Crystal record: CdIn2Se2Te2 (C2)

The starting structure is that of CdIn2Te4 (I-4), with half of the Te replaced by Se in one ordered arrangement.

Method
Structure relaxed by PBE in the program GPAW. Also run on that structure: the hybrid HSE06 (PySCF) and mBJ (VASP). Relaxed separately: the machine-learned potential SevenNet-l3i5.

Computing times, on virtual CPUs of a shared server
Method | k-points | One run
PBE (GPAW) | 5×5×6 | 4.1 min on 2 CPUs
mBJ (VASP) | 5×5×6 | not given
HSE06 (PySCF) | 3×3×3 | not given
SevenNet-l3i5 | n/a | under 1 s on 1 CPU
One run is the wall time to compute the 7-atom cell from scratch, at fixed geometry with those k-points, plus any analysis of its bands, orbitals and charges, which differs between methods.

Spin-orbit coupling is left out of the properties listed below, though the crystal holds Te.

Structure
The crystal is monoclinic, C2 (No. 5), with a = 8.653 Å, b = 12.126 Å, c = 6.194 Å, β = 133.7°. Its sites are Se 4c (0.253, 0.3645, 0.015); Cd 2a (0, 0.9943, 0); In 2a (0, 0.4955, 0), 2b (0, 0.2564, 1/2); Te 4c (0.281, 0.1374, 0.502). Cd has 2 Se at 2.71 and 2 Te at 2.86 Å; In has 2 Se at 2.65 and 2 Te at 2.82 to 2.83 Å.

Properties
Property | Method and value
Band gap (eV) | PBE gives 0.72, HSE06 gives 1.27, mBJ gives 1.50
Formation energy (eV/atom) | PBE gives −0.479, SevenNet-l3i5 gives −0.487
Volume per atom (Å³) | PBE gives 33.58, SevenNet-l3i5 gives 34.06
Bulk modulus (GPa) | PBE gives 24, SevenNet-l3i5 gives 22
Harmonic-mean electron mass (m_e) | PBE gives 0.105, mBJ gives 0.190
Harmonic-mean hole mass (m_e) | PBE gives 0.19, mBJ gives 0.33

In PBE the gap is direct; the valence edge is mainly Te p and Se p. Local-orbital PBEsol+D3(BJ) in the program SIESTA disagrees on the volume per atom, giving 30.13 Å³. LDA in the program VASP disagrees on the volume per atom, giving 30.37 Å³.

Stability
At 0 K, PBE finds no imaginary vibration at the zone centre.